Trigonal In4SeS from first principles

In4SeS was built from In2S (R-3m) by making a 1 + 1 superlattice of S and Se (0001) planes.

The geometry is from r2SCAN (our DFT code, 500 eV cutoff) under symmetry constraints. Values from the hybrid HSE06 (our DFT code), PBEsol (our DFT code) and the machine-learned potential PET-MAD-S 1.6 follow a separate relaxation.

Computing times, on virtual CPUs of a shared Intel Xeon server
Method | k-points | One run
r2SCAN (our DFT code) | 10×10×10 | 6.1 min on 1 CPU
r2SCAN (VASP) | 10×10×10 | not given
PBEsol (our DFT code) | 10×10×10 | 2.6 min on 1 CPU
LAK (VASP) | 10×10×10 | not given
HSE06 (our DFT code) | 10×10×10 | 1.7 min on 16 CPUs
HISS (our DFT code) | 10×10×10 | 2.6 min on 16 CPUs
PET-MAD-S 1.6 | n/a | under 1 s on 1 CPU
One run is the wall time to compute the 6-atom cell from scratch, at fixed geometry with those k-points, plus any analysis of its bands, orbitals and charges, which differs between methods.

The formation energy's elemental references include the S8 molecule. HSE06 tends to make a metal's bands too wide and its moments too large, so a GGA is often nearer to measurement. The density of states is a broadened average over interpolated bands, and can be 20% or more from the value at the Fermi level itself. The k-mesh alone can make changes of about 3% in the density of states, so its trend here is hardly resolved.

The crystal is trigonal (R3m). Its primitive cell in POSCAR format:
In4SeS
1.0
4.0218 0 0
-2.0109 3.483 0
-2.0109 1.161 11.308
Se S In
1 1 4
Direct
0.4212 0.5788 0.2636
0.5786 0.4214 0.7357
0.1373 0.8627 0.4119
0.8664 0.1336 0.5991
0.2982 0.7018 0.8947
0.6983 0.3017 0.095

Property | r2SCAN | HSE06 | PBEsol | PET-MAD-S 1.6
Formation energy (eV/atom) | −0.381 | −0.307 | −0.291 | −0.384
Volume per atom (Å³) | 26.40 | 26.66 | 25.23 | 26.91
Bulk modulus (GPa) | n/a | n/a | n/a | 25
Density of states within 0.4 eV of E_F (states/eV per atom) | 0.30 | 0.28 | 0.33 | n/a

It has no band gap in r2SCAN, and the states at the Fermi level are mainly In p and In s. It has none in HSE06 or HISS either.

At 0 K, PET-MAD-S 1.6 finds no imaginary vibration in a supercell of 24 atoms.